Relaxed structures: CdZn4S4Se

One point defect at a time was put into CdZn4S4Se: S vacancy (site 1 of 4); Zn vacancy (site 1 of 4); Cd-on-Zn antisite (site 3 of 4). The perfect cell has 30 atoms. Its lattice was held, and the atoms relaxed.

CdZn4S4Se (Cm), relaxed in PBE (VASP):
{"group": "Cm", "cell": {"a": 6.817, "b": 3.936, "c": 16.493, "beta": 97.92}, "sites": [["Cd", "2a", 0.0037, 0, 0.0114], ["S", "2a", 0.0164, 0.5, 0.548], ["S", "2a", 0.056, 0, 0.1671], ["S", "2a", 0.2858, 0.5, 0.3573], ["S", "2a", 0.412, 0.5, 0.7381], ["Se", "2a", 0.3115, 0, 0.9347], ["Zn", "2a", 0.238, 0.5, 0.213], ["Zn", "2a", 0.2603, 0, 0.7834], ["Zn", "2a", 0.3652, 0.5, 0.5938], ["Zn", "2a", 0.4678, 0, 0.4034]]}

A neutral S vacancy (site 1 of 4) in CdZn4S4Se (Cm), 30-atom cell, relaxed in PBE (VASP):
29
Lattice="3.4083 0 -5.9034 6.8167 0 0 2.2722 -16.3361 0" pbc="T T T"
S 5.754 -5.877 -5.892
Zn 5.695 -3.497 -5.881
S 10.239 -2.667 -5.894
Cd 10.1 -0.076 -5.86
S 5.599 -12.05 -5.834
S 9.007 -12.05 -4.005
Zn 9.103 -3.497 -3.958
Cd 6.691 -0.076 -3.979
Se 6.703 -15.084 -3.901
Zn 9.21 -9.702 -3.919
S 4.703 -9.064 -3.875
Zn 4.637 -6.676 -3.907
S 9.163 -5.877 -3.947
S 6.831 -2.667 -3.945
Zn 6.665 -12.529 -3.517
Se 3.403 -15.318 -1.968
Zn 9.634 -12.984 -1.968
Zn 5.902 -10.13 -1.968
S 8.054 -8.981 -1.968
Zn 8.015 -6.62 -1.968
S 5.756 -5.832 -1.968
Zn 5.718 -3.465 -1.968
S 3.421 -2.745 -1.968
Cd 3.49 -0.214 -1.968
Zn 6.665 -12.529 -0.419
S 4.703 -9.064 -0.061
Se 6.703 -15.084 -0.035
Zn 2.393 -9.702 -0.016
Zn 4.637 -6.676 -0.028

A neutral Zn vacancy (site 1 of 4) in CdZn4S4Se (Cm), 30-atom cell, spin-polarized, relaxed in PBE (VASP):
29
Lattice="3.4083 0 -5.9034 6.8167 0 0 2.2722 -16.3361 0" pbc="T T T"
S 5.669 -12.084 -5.882
Zn 5.68 -9.766 -5.902
S 5.683 -5.845 -5.901
S 9.077 -12.084 -3.957
Se 6.816 -15.27 -3.936
Zn 6.817 -12.641 -3.936
Zn 9.088 -9.766 -3.937
S 4.542 -8.967 -3.93
Zn 4.547 -6.624 -3.933
S 9.091 -5.845 -3.938
Zn 9.084 -3.503 -3.935
S 6.814 -2.729 -3.934
Cd 6.873 -0.194 -3.837
Se 3.407 -15.045 -1.968
S 5.706 -12.084 -1.968
Zn 5.683 -9.765 -1.968
S 7.961 -8.964 -1.968
Zn 7.959 -6.621 -1.968
S 5.683 -5.845 -1.968
Zn 5.679 -3.503 -1.968
S 3.402 -2.729 -1.968
Cd 3.293 -0.193 -1.968
Cd 6.873 -0.194 -0.099
Se 6.816 -15.27 0
Zn 6.817 -12.641 0
S 4.542 -8.967 -0.006
Zn 4.547 -6.624 -0.002
Zn 2.268 -3.503 -0.001
S 6.814 -2.729 -0.002

A neutral Cd-on-Zn antisite (site 3 of 4) in CdZn4S4Se (Cm), 30-atom cell, relaxed in PBE (VASP):
30
Lattice="3.4083 0 -5.9034 6.8167 0 0 2.2722 -16.3361 0" pbc="T T T"
S 6.824 -2.704 -3.953
Se 6.817 -15.275 -3.937
Zn 6.825 -12.813 -3.941
S 9.098 -12.086 -3.925
Zn 9.097 -9.739 -3.917
S 4.544 -8.961 -3.936
Zn 4.545 -6.6 -3.936
Zn 9.099 -3.437 -3.912
Cd 6.82 -0.172 -3.941
S 9.159 -5.78 -3.814
S 5.751 -5.78 -2.09
Se 3.409 -15.275 -1.966
Zn 3.417 -12.813 -1.963
S 5.689 -12.086 -1.978
Zn 5.689 -9.739 -1.986
S 7.952 -8.961 -1.967
Zn 7.953 -6.6 -1.968
Zn 5.691 -3.437 -1.991
S 3.415 -2.704 -1.95
Cd 3.412 -0.172 -1.962
Se 6.814 -15.259 0
Zn 6.816 -12.802 0
S 2.268 -12.086 0
Zn 2.253 -9.738 0
S 4.545 -9.104 0
Cd 4.544 -6.576 0
S 2.131 -5.779 0
Zn 2.242 -3.436 0
S 6.793 -2.704 0
Cd 6.808 -0.172 0
